Relaxed structures: Mg2SeTe

Films of Mg2SeTe with (11-20) faces were cut to different thicknesses. Each has the bulk's composition, and bare surfaces. Indices refer to the conventional cell of the ordered crystal (R3m). The in-plane lattice was held at the bulk's, and all atoms relaxed.

The (11-20) surface of Mg2SeTe (R3m), 6.6 Å film, relaxed in HSE06:
12
Lattice="7.6191 0.0002 0 -2.5246 7.1643 0 0 0 17.3696" pbc="T T F"
Te -1.136 6.337 6.235
Se 3.981 2.676 6.502
Mg 6.229 3.705 6.81
Mg 3.815 0.21 6.937
Te 0.295 2.634 8.685
Mg 2.937 3.568 8.685
Se 2.788 6.216 8.685
Mg -2.328 7.012 8.685
Mg 3.815 0.21 10.432
Mg 6.229 3.705 10.559
Se 3.981 2.676 10.868
Te -1.136 6.337 11.135

The (11-20) surface of Mg2SeTe (R3m), 6.6 Å film, relaxed in PBEsol:
12
Lattice="7.5904 -0.0002 0 -2.5155 7.1383 0 0 0 17.3696" pbc="T T F"
Te -1.143 6.322 6.224
Se 3.954 2.675 6.485
Mg 6.206 3.692 6.83
Mg 3.794 0.212 6.954
Te 0.311 2.612 8.685
Mg 2.946 3.549 8.685
Se 2.784 6.186 8.685
Mg -2.305 6.969 8.685
Mg 3.794 0.212 10.416
Mg 6.206 3.692 10.54
Se 3.954 2.675 10.884
Te -1.143 6.322 11.145

The (11-20) surface of Mg2SeTe (R3m), 6.6 Å film, relaxed in r2SCAN:
12
Lattice="7.6159 0.0004 0 -2.5234 7.1609 0 0 0 17.3696" pbc="T T F"
Te -1.136 6.335 6.231
Se 3.98 2.674 6.505
Mg 6.227 3.702 6.804
Mg 3.816 0.209 6.933
Te 0.293 2.635 8.685
Mg 2.935 3.568 8.685
Se 2.786 6.213 8.685
Mg -2.329 7.01 8.685
Mg 3.816 0.209 10.437
Mg 6.227 3.702 10.566
Se 3.98 2.674 10.864
Te -1.136 6.335 11.139

The (11-20) surface of Mg2SeTe (R3m), 10.9 Å film, relaxed in HSE06:
20
Lattice="7.6191 0.0002 0 -2.5246 7.1643 0 0 0 21.7392" pbc="T T F"
Te -1.162 6.367 6.141
Se 3.935 2.692 6.566
Mg 6.163 3.771 6.833
Mg 3.704 0.246 7.082
Mg -2.413 7.076 8.515
Te 0.246 2.673 8.644
Mg 2.875 3.613 8.691
Se 2.754 6.241 8.733
Mg 4.142 0.033 10.87
Se 4.006 2.665 10.87
Mg -1.171 3.514 10.87
Te -1.063 6.293 10.87
Mg 2.875 3.613 13.048
Se 2.754 6.241 13.007
Te 0.246 2.673 13.095
Mg -2.413 7.076 13.224
Mg 3.704 0.246 14.657
Mg 6.163 3.771 14.906
Se 3.935 2.692 15.173
Te -1.162 6.367 15.599

The (11-20) surface of Mg2SeTe (R3m), 10.9 Å film, relaxed in PBEsol:
20
Lattice="7.5904 -0.0002 0 -2.5155 7.1383 0 0 0 21.7392" pbc="T T F"
Te -1.171 6.352 6.135
Se 3.905 2.69 6.558
Mg 6.133 3.764 6.866
Mg 3.669 0.253 7.121
Mg -2.397 7.04 8.517
Te 0.259 2.656 8.654
Mg 2.877 3.597 8.699
Se 2.748 6.212 8.741
Mg 4.139 0.028 10.87
Se 3.996 2.649 10.87
Mg -1.158 3.498 10.87
Te -1.052 6.272 10.87
Mg 2.877 3.597 13.041
Se 2.748 6.212 12.998
Te 0.259 2.656 13.085
Mg -2.397 7.04 13.222
Mg 3.669 0.253 14.618
Mg 6.133 3.764 14.873
Se 3.905 2.69 15.182
Te -1.171 6.352 15.604

The (11-20) surface of Mg2SeTe (R3m), 10.9 Å film, relaxed in r2SCAN:
20
Lattice="7.6159 0.0004 0 -2.5234 7.1609 0 0 0 21.7392" pbc="T T F"
Te -1.163 6.364 6.135
Se 3.936 2.689 6.572
Mg 6.161 3.768 6.825
Mg 3.705 0.243 7.077
Mg -2.413 7.073 8.514
Te 0.245 2.674 8.642
Mg 2.874 3.613 8.694
Se 2.753 6.239 8.733
Mg 4.141 0.035 10.87
Se 4.004 2.665 10.87
Mg -1.172 3.512 10.87
Te -1.064 6.292 10.87
Mg 2.874 3.613 13.045
Se 2.753 6.239 13.006
Te 0.245 2.674 13.097
Mg -2.413 7.073 13.225
Mg 3.705 0.243 14.662
Mg 6.161 3.768 14.914
Se 3.936 2.689 15.168
Te -1.163 6.364 15.604

The (11-20) surface of Mg2SeTe (R3m), 15.3 Å film, relaxed in HSE06:
28
Lattice="7.6191 0.0002 0 -2.5246 7.1643 0 0 0 26.1088" pbc="T T F"
Te -1.184 6.379 6.095
Se 3.907 2.698 6.603
Mg 6.132 3.794 6.822
Mg 3.655 0.251 7.121
Mg -2.461 7.098 8.448
Te 0.22 2.688 8.622
Mg 2.846 3.632 8.72
Se 2.721 6.26 8.772
Mg -1.196 3.537 10.847
Te -1.069 6.304 10.765
Mg 4.116 0.05 10.934
Se 3.989 2.679 10.902
Te 0.222 2.707 13.054
Mg 2.859 3.626 13.054
Se 2.753 6.254 13.054
Mg -2.424 7.114 13.054
Mg 4.116 0.05 15.175
Se 3.989 2.679 15.206
Mg -1.196 3.537 15.262
Te -1.069 6.304 15.344
Se 2.721 6.26 17.337
Mg 2.846 3.632 17.389
Te 0.22 2.688 17.487
Mg -2.461 7.098 17.661
Mg 3.655 0.251 18.988
Mg 6.132 3.794 19.286
Se 3.907 2.698 19.505
Te -1.184 6.379 20.014

The (11-20) surface of Mg2SeTe (R3m), 15.3 Å film, relaxed in PBEsol:
28
Lattice="7.5904 -0.0002 0 -2.5155 7.1383 0 0 0 26.1088" pbc="T T F"
Te -1.194 6.365 6.092
Se 3.874 2.695 6.607
Mg 6.099 3.79 6.865
Mg 3.611 0.257 7.177
Mg -2.455 7.065 8.448
Te 0.231 2.672 8.639
Mg 2.846 3.618 8.737
Se 2.712 6.232 8.794
Te -1.058 6.284 10.759
Mg 4.11 0.047 10.947
Se 3.978 2.663 10.909
Mg -1.185 3.522 10.853
Te 0.231 2.696 13.054
Mg 2.859 3.61 13.054
Se 2.753 6.225 13.054
Mg -2.401 7.083 13.054
Mg 4.11 0.047 15.162
Se 3.978 2.663 15.199
Mg -1.185 3.522 15.256
Te -1.058 6.284 15.35
Se 2.712 6.232 17.315
Mg 2.846 3.618 17.371
Te 0.231 2.672 17.47
Mg -2.455 7.065 17.661
Mg 3.611 0.257 18.932
Mg 6.099 3.79 19.244
Se 3.874 2.695 19.502
Te -1.194 6.365 20.017

The (11-20) surface of Mg2SeTe (R3m), 15.3 Å film, relaxed in r2SCAN:
28
Lattice="7.6159 0.0004 0 -2.5234 7.1609 0 0 0 26.1088" pbc="T T F"
Te -1.185 6.376 6.089
Se 3.908 2.695 6.61
Mg 6.131 3.79 6.814
Mg 3.656 0.248 7.115
Mg -2.461 7.093 8.447
Te 0.219 2.688 8.62
Mg 2.845 3.631 8.724
Se 2.72 6.257 8.772
Mg -1.196 3.536 10.846
Te -1.069 6.302 10.766
Mg 4.114 0.052 10.934
Se 3.988 2.679 10.905
Te 0.222 2.707 13.054
Mg 2.859 3.627 13.054
Se 2.751 6.253 13.054
Mg -2.425 7.111 13.054
Mg 4.114 0.052 15.175
Se 3.988 2.679 15.204
Mg -1.196 3.536 15.263
Te -1.069 6.302 15.343
Se 2.72 6.257 17.337
Mg 2.845 3.631 17.385
Te 0.219 2.688 17.488
Mg -2.461 7.093 17.662
Mg 3.656 0.248 18.994
Mg 6.131 3.79 19.295
Se 3.908 2.695 19.498
Te -1.185 6.376 20.019

The (11-20) surface of Mg2SeTe (R3m), 19.7 Å film, relaxed in HSE06:
36
Lattice="7.6191 0.0002 0 -2.5246 7.1643 0 0 0 30.4784" pbc="T T F"
Te -1.201 6.385 6.073
Se 3.887 2.701 6.621
Mg 6.111 3.804 6.816
Mg 3.626 0.252 7.135
Mg -2.489 7.107 8.417
Te 0.202 2.694 8.609
Mg 2.828 3.638 8.736
Se 2.701 6.267 8.785
Te -1.082 6.311 10.721
Mg -1.212 3.546 10.832
Se 3.973 2.689 10.923
Mg 4.098 0.057 10.953
Te 0.211 2.716 13.033
Mg -2.448 7.128 12.992
Mg 2.846 3.64 13.077
Se 2.734 6.27 13.085
Mg 4.113 0.062 15.239
Se 3.986 2.69 15.239
Mg -1.205 3.554 15.239
Te -1.055 6.306 15.239
Te 0.211 2.716 17.445
Mg 2.846 3.64 17.402
Se 2.734 6.27 17.393
Mg -2.448 7.128 17.486
Mg 4.098 0.057 19.525
Se 3.973 2.689 19.555
Mg -1.212 3.546 19.646
Te -1.082 6.311 19.757
Mg 2.828 3.638 21.742
Se 2.701 6.267 21.694
Te 0.202 2.694 21.87
Mg -2.489 7.107 22.061
Mg 3.626 0.252 23.344
Mg 6.111 3.804 23.663
Se 3.887 2.701 23.857
Te -1.201 6.385 24.406

The (11-20) surface of Mg2SeTe (R3m), 19.7 Å film, relaxed in PBEsol:
36
Lattice="7.5904 -0.0002 0 -2.5155 7.1383 0 0 0 30.4784" pbc="T T F"
Te -1.212 6.37 6.074
Se 3.852 2.696 6.637
Mg 6.075 3.802 6.867
Mg 3.576 0.257 7.205
Mg -2.488 7.075 8.419
Te 0.211 2.679 8.633
Mg 2.827 3.624 8.766
Se 2.689 6.239 8.819
Te -1.071 6.292 10.715
Mg -1.203 3.532 10.845
Se 3.961 2.674 10.941
Mg 4.091 0.055 10.978
Te 0.22 2.707 13.04
Mg -2.428 7.099 12.99
Mg 2.845 3.626 13.087
Se 2.732 6.242 13.097
Mg 4.109 0.061 15.239
Se 3.974 2.675 15.239
Mg -1.196 3.54 15.239
Te -1.042 6.285 15.239
Te 0.22 2.707 17.439
Mg 2.845 3.626 17.391
Se 2.732 6.242 17.381
Mg -2.428 7.099 17.488
Mg 4.091 0.055 19.5
Se 3.961 2.674 19.537
Mg -1.203 3.532 19.634
Te -1.071 6.292 19.763
Mg 2.827 3.624 21.713
Se 2.689 6.239 21.66
Te 0.211 2.679 21.846
Mg -2.488 7.075 22.059
Mg 3.576 0.257 23.274
Mg 6.075 3.802 23.612
Se 3.852 2.696 23.842
Te -1.212 6.37 24.405

The (11-20) surface of Mg2SeTe (R3m), 19.7 Å film, relaxed in r2SCAN:
36
Lattice="7.6159 0.0004 0 -2.5234 7.1609 0 0 0 30.4784" pbc="T T F"
Te -1.202 6.381 6.067
Se 3.887 2.697 6.628
Mg 6.109 3.8 6.807
Mg 3.627 0.248 7.129
Mg -2.488 7.102 8.417
Te 0.201 2.694 8.606
Mg 2.827 3.637 8.741
Se 2.7 6.263 8.786
Te -1.082 6.309 10.723
Mg -1.213 3.544 10.83
Se 3.972 2.688 10.926
Mg 4.097 0.058 10.954
Te 0.211 2.717 13.033
Mg -2.449 7.126 12.993
Mg 2.846 3.64 13.078
Se 2.732 6.268 13.085
Mg 4.113 0.064 15.239
Se 3.985 2.691 15.239
Mg -1.205 3.553 15.239
Te -1.054 6.305 15.239
Te 0.211 2.717 17.446
Mg 2.846 3.64 17.4
Se 2.732 6.268 17.393
Mg -2.449 7.126 17.485
Mg 4.097 0.058 19.525
Se 3.972 2.688 19.552
Mg -1.213 3.544 19.648
Te -1.082 6.309 19.756
Mg 2.827 3.637 21.737
Se 2.7 6.263 21.693
Te 0.201 2.694 21.872
Mg -2.488 7.102 22.061
Mg 3.627 0.248 23.349
Mg 6.109 3.8 23.671
Se 3.887 2.697 23.85
Te -1.202 6.381 24.411
